Relaxed structures: In7P3As4

One point defect at a time was put into In7P3As4: As-on-In antisite (site 2 of 4); As interstitial; Cu interstitial. The perfect cell has 28 atoms. Its lattice was held, and the atoms relaxed.

A neutral As-on-In antisite (site 2 of 4) in In7P3As4 (Imm2), 28-atom cell, relaxed in r2SCAN:
28
Lattice="-4.2591 0 -6.0165 -4.2591 0 6.0165 2.1295 14.9058 3.0082" pbc="T T T"
P -2.138 8.47 -3.018
As -2.13 12.767 -3.001
In -4.26 8.477 -1.561
In -4.259 4.329 -1.456
As -4.259 2.129 0
As 0 2.13 0.022
P -4.26 6.434 -0.006
As -4.262 10.611 -0.003
P -4.264 14.902 0.024
P 0.004 14.903 0.022
In -6.39 6.436 1.437
In -2.127 6.44 1.435
In -6.394 10.576 1.542
In -2.125 10.582 1.534
In -2.129 14.901 1.453
In -6.379 2.087 1.556
In -2.139 2.087 1.555
As -6.371 4.306 3.013
As -2.145 4.309 3.01
P -2.122 8.478 2.996
As -2.13 12.774 3.01
In -4.259 8.47 4.433
As -4.258 4.339 4.561
In -4.258 12.814 4.556
In -0.001 12.814 4.554
P -4.259 6.421 5.982
As -4.257 10.603 6.001
In -2.13 14.901 7.488

A neutral As-on-In antisite (site 2 of 4) in In7P3As4 (Imm2), 28-atom cell, relaxed in PBEsol:
28
Lattice="-4.2422 0 -5.9911 -4.2422 0 5.9911 2.1211 14.8455 2.9955" pbc="T T T"
P -2.131 8.433 -3.006
As -2.121 12.723 -2.992
In -4.242 8.443 -1.555
In -4.242 4.315 -1.446
As -4.243 2.12 0
As -0.001 2.14 0.017
P -4.243 6.411 -0.004
As -4.245 10.568 -0.003
P -4.245 14.844 0.023
P 0.002 14.843 0.021
In -6.365 6.409 1.43
In -2.119 6.413 1.428
In -2.12 14.838 1.446
In -6.369 10.532 1.537
In -2.115 10.533 1.528
In -6.353 2.08 1.552
In -2.131 2.08 1.551
As -6.342 4.29 3.008
As -2.141 4.292 3.004
P -2.111 8.439 2.983
As -2.121 12.72 2.997
In -4.242 8.425 4.41
In -4.244 0.005 4.455
As -4.241 4.323 4.545
In -4.242 12.761 4.538
In 0 12.766 4.535
P -4.242 6.385 5.957
As -4.24 10.552 5.972

A neutral As-on-In antisite (site 2 of 4) in In7P3As4 (Imm2), 28-atom cell, relaxed in r2SCAN+rVV10:
28
Lattice="-4.242 0 -5.9926 -4.242 0 5.9926 2.121 14.8438 2.9963" pbc="T T T"
P -2.131 8.433 -3.007
As -2.122 12.713 -2.989
In -4.243 8.444 -1.555
In -4.242 4.311 -1.45
As -4.242 2.121 0
As -0.001 2.123 0.024
P -4.243 6.408 -0.006
As -4.245 10.567 -0.003
P -4.248 14.841 0.026
P 0.005 14.841 0.024
In -6.366 6.407 1.429
In -2.118 6.413 1.427
In -2.12 14.839 1.448
In -6.369 10.531 1.536
In -2.115 10.539 1.527
In -6.353 2.079 1.551
In -2.131 2.079 1.551
As -6.346 4.289 3.002
As -2.136 4.292 2.999
P -2.112 8.442 2.983
As -2.121 12.721 2.997
In -4.242 8.435 4.412
As -4.241 4.319 4.543
In -4.241 12.76 4.538
In -0.002 12.762 4.537
P -4.242 6.393 5.956
As -4.24 10.557 5.975
In -2.122 14.84 7.461

A neutral As interstitial in In7P3As4 (Imm2), 28-atom cell, relaxed in r2SCAN:
29
Lattice="-4.2591 0 -6.0165 -4.2591 0 6.0165 2.1295 14.9058 3.0082" pbc="T T T"
As -2.409 4.252 -2.966
P -2.168 8.373 -2.948
In -4.705 4.393 -1.693
In -4.318 8.341 -1.544
In -3.375 0.05 -0.954
In -0.68 4.189 -0.947
As -4.718 2.217 -0.262
P -4.422 6.33 -0.01
As -3.481 14.581 0.021
As -4.153 10.381 0.068
As 0.062 10.553 0.1
P -0.225 6.431 0.211
P -1.705 0.863 1.075
In -2.737 3.152 1.184
In -6.5 6.377 1.478
In -2.404 6.599 1.585
In -6.283 10.448 1.586
In -2.062 10.598 1.622
In -6.376 2.004 1.754
As -6.179 12.67 2.956
P -2.234 8.576 3.148
As -1.987 12.713 3.159
As -2.819 4.61 3.296
In -4.357 8.407 4.588
In 0.227 12.476 4.561
In -4.168 12.728 4.64
As -4.087 1.747 6.044
P -3.867 14.812 6.116
In -1.569 14.714 7.265

A neutral As interstitial in In7P3As4 (Imm2), 28-atom cell, relaxed in PBEsol:
29
Lattice="-4.2422 0 -5.9911 -4.2422 0 5.9911 2.1211 14.8455 2.9955" pbc="T T T"
As -2.389 4.244 -2.948
P -2.162 8.341 -2.936
In -4.699 4.367 -1.712
In -4.305 8.295 -1.541
In -3.3 0.043 -0.927
In -0.686 4.163 -0.924
As -4.737 2.169 -0.309
P -4.394 6.282 -0.02
As -3.421 14.524 0.034
As -4.138 10.33 0.072
P -0.214 6.395 0.214
P -1.706 0.871 1.084
In -2.78 3.149 1.158
In -6.458 6.358 1.466
In -2.388 6.573 1.571
In -6.255 10.421 1.594
In -2.047 10.554 1.612
In -6.333 1.999 1.76
As -6.182 12.65 2.948
P -2.229 8.541 3.133
As -2.001 12.667 3.141
As -2.841 4.599 3.281
In -4.342 8.361 4.566
In 0.198 12.432 4.556
In -4.175 12.68 4.624
As -4.065 1.75 6.028
As -4.172 10.504 6.088
P -3.823 14.748 6.091
In -1.527 14.671 7.229

A neutral As interstitial in In7P3As4 (Imm2), 28-atom cell, relaxed in r2SCAN+rVV10:
29
Lattice="-4.242 0 -5.9926 -4.242 0 5.9926 2.121 14.8438 2.9963" pbc="T T T"
As -2.405 4.236 -2.957
P -2.159 8.336 -2.941
In -4.704 4.367 -1.708
In -4.303 8.297 -1.546
In -3.332 0.051 -0.941
In -0.697 4.168 -0.93
As -4.708 2.195 -0.28
P -4.404 6.289 -0.021
As -3.435 14.51 0.029
As -4.129 10.327 0.066
As 0.064 10.511 0.101
P -0.23 6.403 0.219
P -1.695 0.864 1.086
In -2.746 3.146 1.177
In -6.47 6.348 1.464
In -2.405 6.578 1.581
In -6.252 10.408 1.579
In -2.051 10.562 1.618
In -6.34 1.997 1.748
As -6.157 12.626 2.94
P -2.232 8.547 3.14
As -1.984 12.668 3.149
As -2.839 4.596 3.288
In 0.224 12.418 4.544
In -4.346 8.37 4.575
In -4.159 12.679 4.624
As -4.067 1.746 6.023
P -3.828 14.752 6.093
In -1.534 14.661 7.235

A neutral Cu interstitial in In7P3As4 (Imm2), 28-atom cell, relaxed in r2SCAN:
29
Lattice="-4.2591 0 -6.0165 -4.2591 0 6.0165 2.1295 14.9058 3.0082" pbc="T T T"
Cu -4.202 0.032 -4.374
P -6.24 0.032 -3.047
P -2.164 0.032 -3.049
In -4.2 0.032 -1.459
In -4.201 8.49 -1.528
In -4.201 4.386 -1.434
As -4.201 2.187 0.022
P -4.202 6.467 0.039
As -4.194 10.621 0.031
In -6.33 6.487 1.481
In -2.072 6.479 1.48
In -6.326 2.192 1.554
In -2.076 2.189 1.553
In -6.33 10.585 1.561
In -2.071 10.583 1.574
As -2.065 4.348 3.039
As -6.338 4.354 3.039
P -6.33 8.512 3.047
P -2.072 8.502 3.048
As -6.331 12.833 2.995
As -2.072 12.782 3.03
In -4.202 0.032 4.347
In -4.2 8.482 4.489
In -4.201 4.384 4.569
In -4.196 12.777 4.563
In 0.054 12.78 4.561
As -4.201 2.136 6.003
As -4.208 10.615 6.047
P -4.201 6.457 6.055

A neutral Cu interstitial in In7P3As4 (Imm2), 28-atom cell, relaxed in PBEsol:
29
Lattice="-4.2422 0 -5.9911 -4.2422 0 5.9911 2.1211 14.8455 2.9955" pbc="T T T"
Cu -4.185 0.031 -4.372
P -6.214 0.031 -3.032
P -2.157 0.031 -3.035
In -4.183 0.031 -1.454
In -4.185 8.454 -1.522
In -4.184 4.373 -1.422
As -4.184 2.179 0.024
P -4.185 6.444 0.044
As -4.175 10.578 0.032
In -6.304 2.178 1.548
In -2.064 2.175 1.548
In -6.305 6.464 1.474
In -2.064 6.454 1.474
In -6.306 10.537 1.553
In -2.063 10.536 1.573
As -6.315 4.337 3.026
As -2.054 4.33 3.027
P -6.305 8.477 3.037
P -2.064 8.464 3.039
As -2.063 12.729 3.019
As -6.306 12.785 2.977
In -4.186 0.031 4.324
In -4.185 4.372 4.548
In -4.184 8.445 4.47
In -4.183 12.73 4.544
In 0.058 12.734 4.543
As -4.185 2.124 5.972
P -4.184 6.432 6.033
As -4.194 10.572 6.022

A neutral Cu interstitial in In7P3As4 (Imm2), 28-atom cell, relaxed in r2SCAN+rVV10:
29
Lattice="-4.242 0 -5.9926 -4.242 0 5.9926 2.121 14.8438 2.9963" pbc="T T T"
Cu -4.185 0.031 -4.37
P -6.217 0.031 -3.031
P -2.154 0.031 -3.035
In -4.184 0.031 -1.453
In -4.184 8.455 -1.522
In -4.184 4.367 -1.426
As -4.184 2.178 0.023
P -4.184 6.441 0.042
As -4.177 10.577 0.032
In -6.302 2.182 1.548
In -2.066 2.178 1.548
In -6.304 6.46 1.475
In -2.063 6.452 1.475
In -6.305 10.54 1.553
In -2.063 10.54 1.57
As -6.313 4.336 3.027
As -2.056 4.329 3.028
P -6.305 8.477 3.037
P -2.063 8.466 3.038
As -2.063 12.729 3.02
As -6.306 12.779 2.979
In -4.186 0.031 4.327
In -4.184 4.367 4.55
In -4.183 8.447 4.471
In -4.181 12.725 4.545
In 0.055 12.728 4.544
As -4.185 2.128 5.975
P -4.184 6.43 6.033
As -4.192 10.571 6.023
